Ti2NbFe2Pd (I4/mmm)

Ti2NbFe2Pd was derived from Ti3Fe2Pd (P4/mmm) by replacing 33.3% of the Ti by Nb in an ordered pattern.

We optimised the atoms and lattice with plane-wave r2SCAN in our DFT code, keeping the symmetry. For comparison we relaxed it with the hybrid HSE06 (our DFT code), PBEsol (our DFT code) and the machine-learned potential MACE-MPA-0.

Computing times, on virtual CPUs of a shared AMD EPYC server
Method | k-points | One run
r2SCAN (our DFT code) | 8×8×8 | 1.8 min on 1 CPU
PBEsol (our DFT code) | 8×8×8 | 66 s on 1 CPU
MS2 (VASP) | 8×8×8 | not given
HSE06 (our DFT code) | 8×8×8 | 59 s on 16 CPUs
MACE-MPA-0 | n/a | under 1 s on 1 CPU
One run is the wall time to compute the 12-atom cell from scratch, at fixed geometry with those k-points, plus any analysis of its bands, orbitals and charges, which differs between methods.

The properties listed below are for a state with no moment on Fe. HSE06 tends to make a metal's bands too wide and its moments too large, so a GGA is often nearer to measurement. The density of states is a broadened average over interpolated bands, and can be 20% or more from the value at the Fermi level itself.

The crystal is tetragonal (I4/mmm). Its primitive cell in extended XYZ format, in Å:
12
Lattice="-2.8767 2.8767 0 -2.8767 -2.8767 0 2.8767 0 10.13" pbc="T T T"
Ti 0 0 0
Ti -2.877 0 0
Ti -2.877 0 3.064
Ti 0 0 7.066
Nb 0 0 3.068
Nb -2.877 0 7.062
Fe -1.438 -1.438 1.484
Fe -1.438 1.438 1.484
Fe -1.438 -1.438 8.646
Fe -1.438 1.438 8.646
Pd -1.438 -1.438 5.065
Pd -1.438 1.438 5.065

Property | r2SCAN | HSE06 | PBEsol | MACE-MPA-0
Formation energy (eV/atom) | −0.202 | −0.032 | −0.383 | −0.344
Volume per atom (Å³) | 13.97 | 13.88 | 13.68 | 14.33
Bulk modulus (GPa) | n/a | n/a | 203 | 159
Density of states within 0.4 eV of E_F (states/eV per atom) | 0.69 | 0.44 | 0.79 | n/a
Shear modulus (GPa) | n/a | n/a | 81 | 57
Debye temperature from elasticity (K) | n/a | n/a | 437 | 369

It has no band gap in r2SCAN, and the states at the Fermi level are mainly Ti d, Nb d and Fe d. It has none in HSE06 either.

At 0 K, r2SCAN finds no imaginary vibration at the zone centre. Its r2SCAN energy of mixing from Ti3Fe2Pd and Nb3Fe2Pd in the P4/mmm structure is +17 meV/atom.